GdFe8AsP4 (Pmmn)

The starting structure is that of EuCo8P5 (Pmmn), with Eu replaced by Gd, the P on one of its sites replaced by As, and Co replaced by Fe.

VASP relaxed the atoms and the lattice in PBE+U, with PBE PAW potentials (P, Fe_pv, As, Gd), a 520 eV cutoff, Gaussian smearing of 0.1 eV, U = 6 eV on Gd f and 8×3×3 k-points along the computed cell's own vectors. The spins are collinear and spin–orbit coupling is left out, so no moment has an orbital part. An atom's moment is the part within a sphere round it, so the atoms' moments needn't add up to the cell's. In a test, such moments on V to Ni lay typically 0.2 to 0.4 μB from measured ordered moments. In a test, a search of spin orders like the one below ended with antiparallel spins for three in four known antiferromagnets, and with parallel ones for seven in eight ferromagnets.

Computing times, on virtual CPUs of a shared Intel Xeon server
Method | k-points | Work | Runs | Total CPU time
PBE+U (VASP) | 8×3×3 | 1 cell of 28 atoms, relaxed | 5 | 36 h
A total includes any relaxation, mostly from another method's geometry, and further runs for band edges, spin states, other properties or references, whose cells and meshes can differ.

The PBE+U formation energy is against the pure elements, each relaxed by the same method, and has no fitted corrections. In a test on known compounds, such values lay typically 0.05 eV per atom from measured enthalpies, and over 0.18 in one case of ten. It doesn't show whether the crystal is stable against other compounds.

The crystal is orthorhombic (Pmmn). Its 28-atom cell in POSCAR format:
GdFe8AsP4
1.0
3.5779 0 0
0 10.6132 0
0 0 9.255
P Fe As Gd
8 16 2 2
Direct
0 0.6896 0.6663
0 0.3806 0.0614
0.5 0.1896 0.3337
0.5 0.1194 0.9386
0.5 0.8104 0.3337
0 0.6194 0.0614
0 0.3104 0.6663
0.5 0.8806 0.9386
0 0.1721 0.4757
0 0.5 0.5543
0.5 0.258 0.1085
0.5 0.3279 0.5243
0.5 0.5 0.1384
0.5 0.1494 0.6983
0.5 0 0.4457
0 0.6494 0.3017
0 0 0.8616
0 0.3506 0.3017
0.5 0.6721 0.5243
0.5 0.8506 0.6983
0 0.242 0.8915
0.5 0.742 0.1085
0 0.8279 0.4757
0 0.758 0.8915
0 0 0.6185
0.5 0.5 0.3815
0.5 0.5 0.8183
0 0 0.1817

Spin moments in μB, in the same order of atoms:
PBE+U: 0.02 −0.01 0.02 −0.01 0.02 −0.01 0.02 −0.01 −0.66 −0.92 0.51 −0.66 0.12 −1.52 −0.92 −1.52 0.12 −1.52 −0.66 −1.52 0.51 0.51 −0.66 0.51 0.04 0.04 6.93 6.93

Property | Method and value
Net spin moment of the 28-atom cell | PBE+U gives 6.61 μB
Formation energy | PBE+U gives −0.553 eV/atom
Volume | PBE+U gives 12.55 Å³ per atom

In PBE+U the state given has antiparallel spins that don't cancel, and no gap or one of under 0.1 eV. Its spins started with sizes of 3 μB on Fe and 7 μB on Gd. The crystal was first relaxed from a start with the spin of Gd opposed to those of the 3d metals, and one other pattern of signs was then tried at that geometry. The first state is the one given. The other had antiparallel spins that don't cancel, with a net moment of 21.48 μB for this cell, and lay 4 meV per atom of Fe or Gd above it. So small a difference leaves the true order open. The relaxation kept the symmetry of the atoms and their starting spins. Any distortions of under 0.02 Å were then averaged out.